Crystal record: CdHgZn2Te4 (P3m1)

This crystal was modelled from CdZnTe2 (P3m1; itself made from ZnTe by substitution) by making a 1 + 1 superlattice of Cd and Hg (0001) planes.

How was it computed?
The geometry is from PBEsol (Quantum ESPRESSO, 45 Ry cutoff) under symmetry constraints. Single-point runs followed with the hybrid HSE06@PBE (GPAW). Values from the machine-learned potential MACE-MPA-0 follow a separate relaxation.

Computing times, on virtual CPUs of a shared server
Method | k-points | One run
PBEsol (Quantum ESPRESSO) | 7×7×2 | not given
MS2 (GPAW) | 7×7×2 | 2.6 min on 4 CPUs
HSE06@PBE (GPAW) | 4×4×1 | 91 s on 2 CPUs
MACE-MPA-0 | n/a | under 1 s on 1 CPU
One run is the wall time to compute the 8-atom cell from scratch, at fixed geometry with those k-points, plus any analysis of its bands, orbitals and charges, which differs between methods.

Spin-orbit coupling is left out of the properties listed below, though the crystal holds Hg and Te.

Where are the atoms?
data_CdHgZn2Te4
_symmetry_space_group_name_H-M 'P3m1'
_symmetry_Int_Tables_number 156
_cell_length_a 4.431
_cell_length_b 4.431
_cell_length_c 14.656
_cell_angle_alpha 90
_cell_angle_beta 90
_cell_angle_gamma 120
loop_
_atom_site_label
_atom_site_fract_x
_atom_site_fract_y
_atom_site_fract_z
Zn1 0.6667 0.3333 0.2489
Zn2 0.6667 0.3333 0.7486
Hg1 0.3333 0.6667 0.0038
Cd1 0.3333 0.6667 0.5029
Te1 0.3333 0.6667 0.1946
Te2 0.3333 0.6667 0.694
Te3 0.6667 0.3333 0.4289
Te4 0.6667 0.3333 0.9283

What does the calculation predict?
Property | PBEsol | HSE06@PBE | MACE-MPA-0
Band gap (eV) | 0.28 | 1.13 | n/a
Formation energy (eV/atom) | −0.291 | n/a | −0.399
Volume per atom (Å³) | 31.14 | n/a | 33.24
Bulk modulus (GPa) | n/a | n/a | 39

The PBEsol gap is so narrow that the bands may be crossed or inverted.

What is known of its stability?
At 0 K, local-orbital LDA in the program CP2K finds no imaginary vibration at the zone centre.